W4Cu3 (Fmm2)

This crystal was modelled from W4Ag3 (Fmm2; itself made from W by substitution) by replacing Ag by Cu.

Method
PBE: plane-wave DFT, gave the structure
PET-OMat-S: machine-learned potential, relaxed for itself

Computing times, on virtual CPUs of a shared Intel Xeon (Granite Rapids) server
Method | k-points | Work | Runs | Total CPU time
PBE | 13×13×13 | 5 cells of 7 atoms, relaxed | 20 | 83 min
PET-OMat-S | n/a | 5 cells of 7 atoms, relaxed, some with phonons and elastic constants | 152 | 1.1 min
This crystal was computed as one of a series. A total includes any relaxation, mostly from another method's geometry, and further runs for band edges, spin states, other properties or references, whose cells and meshes can differ.

The density of states is a broadened average over interpolated bands, and can be 20% or more from the value at the Fermi level itself.

Properties
Method | Formation energy (eV/atom) | Volume per atom (Å³) | Bulk modulus (GPa) | Density of states at E_F (states/eV per atom)
PBE | 0.261 | 14.58 | n/a | 0.66
PET-OMat-S | 0.259 | 14.54 | 211 | n/a

It has no band gap in PBE.

Stability
At 0 K, PET-OMat-S finds no imaginary vibration at the zone centre. In PBE it is unstable against its elements.

Structure
data_W4Cu3
_symmetry_space_group_name_H-M 'Fmm2'
_symmetry_Int_Tables_number 42
_cell_length_a 3.245
_cell_length_b 4.25
_cell_length_c 29.6
_cell_angle_alpha 90
_cell_angle_beta 90
_cell_angle_gamma 90
loop_
_atom_site_label
_atom_site_fract_x
_atom_site_fract_y
_atom_site_fract_z
Cu1 0 0 0.5735
Cu2 0 0 0.1377
Cu3 0 0 0.4322
W1 0 0 0.0034
W2 0 0 0.7077
W3 0 0 0.2844
W4 0 0 0.8612